Relaxed structures: Al2PAs

In strained Al2PAs, one Al atom in 14 (next to 1 As and 3 P) was replaced by Zn, Ge or Pb. All runs used one cell of 28 atoms, in which the atoms and the lattice normal to the strained plane relaxed.

Al2PAs (R3m), under -1.2% of biaxial strain in the (0001) plane ({111} on the underlying cubic axes), relaxed in PBEsol (VASP):
{"group": "R3m", "cell": {"a": 3.894, "c": 19.448}, "sites": [["Al", "3a", 0, 0, 0.5031], ["Al", "3a", 0, 0, 0.998], ["As", "3a", 0, 0, 0.1241], ["P", "3a", 0, 0, 0.6249]]}

Zn substituting for Al (next to 1 As and 3 P) in Al2PAs (R3m), under -1.2% of biaxial strain in the (0001) plane ({111} on the underlying cubic axes), 1 in 14, relaxed in PBEsol (VASP):
{"group": "R3", "cell": {"a": 10.303, "c": 19.508}, "sites": [["Al", "3a", 0, 0, 0.496], ["Al", "9b", 0.0467, 0.2397, 0.6699], ["Al", "9b", 0.0482, 0.2395, 0.1616], ["Al", "9b", 0.1439, 0.7169, 0.0027], ["Al", "9b", 0.1447, 0.713, 0.4957], ["As", "3a", 0, 0, 0.8783], ["As", "9b", 0.049, 0.2389, 0.5435], ["As", "9b", 0.1433, 0.7146, 0.8762], ["P", "3a", 0, 0, 0.3749], ["P", "9b", 0.0475, 0.2373, 0.0415], ["P", "9b", 0.1416, 0.7132, 0.3745], ["Zn", "3a", 0, 0, 0.0038]]}

Ge substituting for Al (next to 1 As and 3 P) in Al2PAs (R3m), under -1.2% of biaxial strain in the (0001) plane ({111} on the underlying cubic axes), 1 in 14, spin-polarized, relaxed in PBEsol (VASP):
{"group": "R3", "cell": {"a": 10.303, "c": 19.519}, "sites": [["Al", "3a", 0, 0, 0.4966], ["Al", "9b", 0.0474, 0.2372, 0.1644], ["Al", "9b", 0.0489, 0.2378, 0.6687], ["Al", "9b", 0.1415, 0.7158, 0.4963], ["Al", "9b", 0.1425, 0.7136, 0.0017], ["As", "3a", 0, 0, 0.8725], ["As", "9b", 0.0468, 0.2375, 0.5429], ["As", "9b", 0.1424, 0.7146, 0.8762], ["Ge", "3a", 0, 0, 0.0006], ["P", "3a", 0, 0, 0.375], ["P", "9b", 0.0479, 0.2394, 0.0431], ["P", "9b", 0.1434, 0.7157, 0.3752]]}

Pb substituting for Al (next to 1 As and 3 P) in Al2PAs (R3m), under -1.2% of biaxial strain in the (0001) plane ({111} on the underlying cubic axes), 1 in 14, spin-polarized, relaxed in PBEsol (VASP):
{"group": "R3", "cell": {"a": 10.303, "c": 19.763}, "sites": [["Al", "3a", 0, 0, 0.4976], ["Al", "9b", 0.0431, 0.2333, 0.6701], ["Al", "9b", 0.0496, 0.242, 0.1661], ["Al", "9b", 0.1374, 0.7164, 0.4938], ["Al", "9b", 0.145, 0.7114, 0.0007], ["As", "3a", 0, 0, 0.8579], ["As", "9b", 0.0495, 0.2377, 0.5454], ["As", "9b", 0.144, 0.7158, 0.876], ["P", "3a", 0, 0, 0.3763], ["P", "9b", 0.0537, 0.2626, 0.0474], ["P", "9b", 0.1375, 0.7108, 0.3742], ["Pb", "3a", 0, 0, 0.9973]]}
